Relaxed structures: Mn2PtNi9

Films of Mn2PtNi9 with (0001) faces were cut to different thicknesses. Each has the bulk's composition, and bare surfaces. Indices refer to the conventional cell of the ordered crystal (P-3m1). On the cubic axes of the simpler crystal in which Mn and Pt aren't told apart, (0001) is of the type {111}. The in-plane lattice was held at the bulk's, and all atoms relaxed.

Mn2PtNi9 (P-3m1), spin-polarized, relaxed in PBEsol:
{"group": "P-3m1", "cell": {"a": 5.011, "c": 6.142}, "sites": [["Mn", "2d", "1/3", "2/3", 0.1641], ["Ni", "3f", 0, 0.5, 0.5], ["Ni", "6i", 0.1677, 0.3355, 0.8373], ["Pt", "1b", 0, 0, 0.5]]}

The (0001) surface of Mn2PtNi9 (P-3m1), 6.1 Å film, spin-polarized, relaxed in PBEsol:
12
Lattice="5.0114 0 0 -2.5057 4.34 0 0 0 17.1426" pbc="T T F"
Mn 0 2.893 6.439
Ni 1.27 0.733 6.549
Ni 3.742 0.733 6.549
Ni 2.506 2.874 6.549
Pt 0 0 8.571
Ni 2.506 0 8.571
Ni -1.253 2.17 8.571
Ni 1.253 2.17 8.571
Ni 0 1.466 10.593
Ni -1.236 3.607 10.593
Ni 1.236 3.607 10.593
Mn 2.506 1.447 10.703

The (0001) surface of Mn2PtNi9 (P-3m1), 12.3 Å film, spin-polarized, relaxed in PBEsol:
24
Lattice="5.0114 0 0 -2.5057 4.34 0 0 0 23.2839" pbc="T T F"
Mn 0 2.893 6.435
Ni 1.274 0.736 6.549
Ni 3.737 0.736 6.549
Ni 2.506 2.869 6.549
Pt 0 0 8.542
Ni -1.246 2.174 8.58
Ni 1.246 2.174 8.58
Ni 0 4.332 8.58
Mn 2.506 1.447 10.633
Ni 0 1.453 10.639
Ni -1.247 3.613 10.639
Ni 1.247 3.613 10.639
Ni 1.258 0.727 12.645
Ni 3.753 0.727 12.645
Ni 2.506 2.887 12.645
Mn 0 2.893 12.651
Pt 0 0 14.742
Ni 2.506 0.008 14.703
Ni 1.26 2.166 14.703
Ni 3.752 2.166 14.703
Ni 0 1.471 16.735
Ni -1.232 3.604 16.735
Ni 1.232 3.604 16.735
Mn 2.506 1.447 16.849

The (0001) surface of Mn2PtNi9 (P-3m1), 18.4 Å film, spin-polarized, relaxed in PBEsol:
36
Lattice="5.0114 0 0 -2.5057 4.34 0 0 0 29.4252" pbc="T T F"
Mn 0 2.893 6.438
Ni 1.275 0.736 6.55
Ni 3.736 0.736 6.55
Ni 2.506 2.867 6.55
Pt 0 0 8.54
Ni -1.247 2.173 8.582
Ni 1.247 2.173 8.582
Ni 0 4.333 8.582
Mn 2.506 1.447 10.639
Ni 0 1.455 10.637
Ni -1.246 3.612 10.637
Ni 1.246 3.612 10.637
Ni 1.258 0.726 12.638
Ni 3.753 0.726 12.638
Ni 2.506 2.887 12.638
Mn 0 2.893 12.653
Pt 0 0 14.713
Ni 2.506 0 14.713
Ni -1.253 2.17 14.713
Ni 1.253 2.17 14.713
Mn 2.506 1.447 16.772
Ni 0 1.453 16.787
Ni -1.248 3.614 16.787
Ni 1.248 3.614 16.787
Ni 1.26 0.728 18.789
Ni 3.751 0.728 18.789
Mn 0 2.893 18.786
Ni 2.506 2.885 18.789
Ni 2.506 0.007 20.843
Ni 1.259 2.167 20.843
Ni 3.753 2.167 20.843
Pt 0 0 20.885
Ni 0 1.473 22.875
Ni -1.23 3.604 22.875
Ni 1.23 3.604 22.875
Mn 2.506 1.447 22.987
